Relaxed structures: MoW3

Biaxial strain was applied to MoW3 in the (001) plane. Positive strain is tensile. The atoms and the rest of the lattice relaxed, so that the only stress is the imposed one.

MoW3 (Fm-3m), -2% biaxial strain in the (001) plane, relaxed in PBEsol (Quantum ESPRESSO):
{"group": "I4/mmm", "cell": {"a": 4.36, "c": 6.39}, "sites": [["Mo", "2a", 0, 0, 0], ["W", "2b", 0, 0, 0.5], ["W", "4d", 0, 0.5, 0.25]]}

MoW3 (Fm-3m), -1% biaxial strain in the (001) plane, relaxed in PBEsol (Quantum ESPRESSO):
{"group": "I4/mmm", "cell": {"a": 4.405, "c": 6.341}, "sites": [["Mo", "2a", 0, 0, 0], ["W", "2b", 0, 0, 0.5], ["W", "4d", 0, 0.5, 0.25]]}

MoW3 (Fm-3m), +1% biaxial strain in the (001) plane, relaxed in PBEsol (Quantum ESPRESSO):
{"group": "I4/mmm", "cell": {"a": 4.494, "c": 6.244}, "sites": [["Mo", "2a", 0, 0, 0], ["W", "2b", 0, 0, 0.5], ["W", "4d", 0, 0.5, 0.25]]}

MoW3 (Fm-3m), +2% biaxial strain in the (001) plane, relaxed in PBEsol (Quantum ESPRESSO):
{"group": "I4/mmm", "cell": {"a": 4.538, "c": 6.2}, "sites": [["Mo", "2a", 0, 0, 0], ["W", "2b", 0, 0, 0.5], ["W", "4d", 0, 0.5, 0.25]]}

MoW3 (Fm-3m), +2% biaxial strain in the (001) plane, other dimensions held, relaxed in PBEsol (Quantum ESPRESSO):
{"group": "I4/mmm", "cell": {"a": 4.538, "c": 6.292}, "sites": [["Mo", "2a", 0, 0, 0], ["W", "2b", 0, 0, 0.5], ["W", "4d", 0, 0.5, 0.25]]}
